Relaxed structures: TiCo

Biaxial strain was applied to TiCo in the (001) plane. Positive strain is tensile. The atoms and the rest of the lattice relaxed, so that the only stress is the imposed one.

TiCo (Pm-3m), -3% biaxial strain in the (001) plane, spin-polarized, not the ground state, relaxed in PBEsol (VASP):
{"group": "P4/mmm", "cell": {"a": 2.849, "c": 3.06}, "sites": [["Co", "1a", 0, 0, 0], ["Ti", "1d", 0.5, 0.5, 0.5]]}

TiCo (Pm-3m), -4.5% biaxial strain in the (001) plane, relaxed in PBEsol (VASP) (doubtful):
{"group": "P4/mmm", "cell": {"a": 2.805, "c": 3.139}, "sites": [["Co", "1a", 0, 0, 0], ["Ti", "1d", 0.5, 0.5, 0.5]]}

TiCo (Pm-3m), -4.5% biaxial strain in the (001) plane, other dimensions held, spin-polarized, not the ground state, relaxed in PBEsol (VASP):
{"group": "P4/mmm", "cell": {"a": 2.805, "c": 2.937}, "sites": [["Co", "1a", 0, 0, 0], ["Ti", "1d", 0.5, 0.5, 0.5]]}
